Relaxed structures: ScHf2Pt9

One point defect at a time was put into ScHf2Pt9: Hf vacancy; O interstitial. The perfect cell has 24 atoms. Its lattice was held, and the atoms relaxed.

ScHf2Pt9 (P4/mmm), relaxed in r2SCAN:
{"group": "P4/mmm", "cell": {"a": 3.997, "c": 11.985}, "sites": [["Hf", "2g", 0, 0, 0.3306], ["Pt", "1c", 0.5, 0.5, 0], ["Pt", "2e", 0, 0.5, 0.5], ["Pt", "2h", 0.5, 0.5, 0.3339], ["Pt", "4i", 0, 0.5, 0.1673], ["Sc", "1a", 0, 0, 0]]}

ScHf2Pt9 (P4/mmm), relaxed in PBEsol:
{"group": "P4/mmm", "cell": {"a": 3.975, "c": 11.916}, "sites": [["Hf", "2g", 0, 0, 0.3306], ["Pt", "1c", 0.5, 0.5, 0], ["Pt", "2e", 0, 0.5, 0.5], ["Pt", "2h", 0.5, 0.5, 0.3337], ["Pt", "4i", 0, 0.5, 0.1669], ["Sc", "1a", 0, 0, 0]]}

A neutral Hf vacancy in ScHf2Pt9 (P4/mmm), 24-atom cell, relaxed in r2SCAN:
{"group": "I4mm", "cell": {"a": 5.653, "c": 23.971}, "sites": [["Hf", "2a", 0, 0, 0.3332], ["Hf", "2a", 0, 0, 0.6655], ["Hf", "2a", 0, 0, 0.8292], ["Pt", "4b", 0, 0.5, 0.0007], ["Pt", "4b", 0, 0.5, 0.1668], ["Pt", "4b", 0, 0.5, 0.3325], ["Pt", "8c", 0.2466, 0.2466, 0.0857], ["Pt", "8c", 0.2476, 0.2476, 0.2481], ["Pt", "8c", 0.2497, 0.2497, 0.9163], ["Sc", "2a", 0, 0, 0.0011], ["Sc", "2a", 0, 0, 0.5055]]}

A neutral Hf vacancy in ScHf2Pt9 (P4/mmm), 24-atom cell, relaxed in PBEsol:
{"group": "I4mm", "cell": {"a": 5.621, "c": 23.832}, "sites": [["Hf", "2a", 0, 0, 0.3332], ["Hf", "2a", 0, 0, 0.6655], ["Hf", "2a", 0, 0, 0.8295], ["Pt", "4b", 0, 0.5, 0.0008], ["Pt", "4b", 0, 0.5, 0.1667], ["Pt", "4b", 0, 0.5, 0.3325], ["Pt", "8c", 0.2465, 0.2465, 0.0856], ["Pt", "8c", 0.2475, 0.2475, 0.248], ["Pt", "8c", 0.2497, 0.2497, 0.9165], ["Sc", "2a", 0, 0, 0.0012], ["Sc", "2a", 0, 0, 0.5053]]}

A neutral O interstitial in ScHf2Pt9 (P4/mmm), 24-atom cell, relaxed in r2SCAN:
{"group": "Fmmm", "cell": {"a": 7.994, "b": 7.994, "c": 23.971}, "sites": [["Hf", "16n", 0.2472, 0, 0.1668], ["O", "4b", 0, 0, 0.5], ["Pt", "8f", 0.25, 0.25, 0.25], ["Pt", "8h", 0, 0.2257, 0], ["Pt", "8i", 0, 0, 0.0859], ["Pt", "8i", 0, 0, 0.2506], ["Pt", "8i", 0, 0, 0.4075], ["Pt", "16j", 0.25, 0.25, 0.0848], ["Pt", "16m", 0, 0.2475, 0.1688], ["Sc", "8g", 0.2451, 0, 0]]}

A neutral O interstitial in ScHf2Pt9 (P4/mmm), 24-atom cell, relaxed in PBEsol:
{"group": "Fmmm", "cell": {"a": 7.949, "b": 7.949, "c": 23.832}, "sites": [["Hf", "16n", 0.2473, 0, 0.1668], ["O", "4b", 0, 0, 0.5], ["Pt", "8f", 0.25, 0.25, 0.25], ["Pt", "8h", 0, 0.2266, 0], ["Pt", "8i", 0, 0, 0.0857], ["Pt", "8i", 0, 0, 0.2506], ["Pt", "8i", 0, 0, 0.4081], ["Pt", "16j", 0.25, 0.25, 0.0846], ["Pt", "16m", 0, 0.248, 0.1686], ["Sc", "8g", 0.2451, 0, 0]]}
